Ga4AsBi3 (P-43m)

The starting structure is a calculated one from the Open Quantum Materials Database.

How was it computed?
Structure relaxed by r2SCAN in the program VASP. Relaxed separately: PBEsol (VASP), the machine-learned potential PET-MAD-S 1.6 and LDA (GPAW).

Computing times, on virtual CPUs of a shared Intel Xeon server
Method | k-points | One run
r2SCAN (VASP) | 6×6×6 | not given
PBEsol (VASP) | 6×6×6 | not given
LDA (GPAW) | 6×6×6 | 93 s on 2 CPUs
SCAN (VASP) | 6×6×6 | not given
TASK (VASP) | 6×6×6 | not given
HSE06 (VASP) | 6×6×6 | not given
PET-MAD-S 1.6 | n/a | under 1 s on 1 CPU
One run is the wall time to compute the 8-atom cell from scratch, at fixed geometry with those k-points, plus any analysis of its bands, orbitals and charges, which differs between methods. HSE06 (VASP) takes its exact exchange from every second k-point along each axis.

Optical values are for the mean permittivity over polarisations, from direct transitions, broadened by 0.1 eV or more, and lack excitons, local fields and phonons. They have a k-mesh of their own (10×10×10), which can leave them a few per cent off. In tests on known crystals, the index and extinction at 193 nm were typically 0.1 off, and at times 0.6. The density of states is a broadened average over interpolated bands, and can be 20% or more from the value at the Fermi level itself.

Where are the atoms?
The crystal is cubic (P-43m). Its primitive cell in POSCAR format:
Ga4AsBi3
1.0
6.1793 0 0
0 6.1793 0
0 0 6.1793
Ga As Bi
4 1 3
Direct
0.2368 0.2368 0.2368
0.2368 0.7632 0.7632
0.7632 0.7632 0.2368
0.7632 0.2368 0.7632
0 0 0
0 0.5 0.5
0.5 0 0.5
0.5 0.5 0

What is known of its stability?
At 0 K, PBEsol finds no imaginary vibration at the zone centre.

What does the calculation predict?
Property | Method and value
Formation energy (eV/atom) | r2SCAN gives −0.087, PBEsol gives 0.000, PET-MAD-S 1.6 gives −0.093, LDA gives −0.027
Volume per atom (Å³) | r2SCAN gives 29.49, PBEsol gives 29.26, PET-MAD-S 1.6 gives 29.61, LDA gives 28.34
Reflectance at 589 nm (%) | r2SCAN gives 39.6, PBEsol gives 43.6
Refractive index at 589 nm | r2SCAN gives 3.59, PBEsol gives 3.79
Extinction coefficient at 193 nm | r2SCAN gives 2.20, PBEsol gives 2.11
Bulk modulus (GPa) | PBEsol gives 47, PET-MAD-S 1.6 gives 47
Density of states at E_F (states/eV per atom) | r2SCAN gives 0.05, PBEsol gives 0.08, LDA gives 0.07

It has no band gap in r2SCAN. It has none in HSE06 either.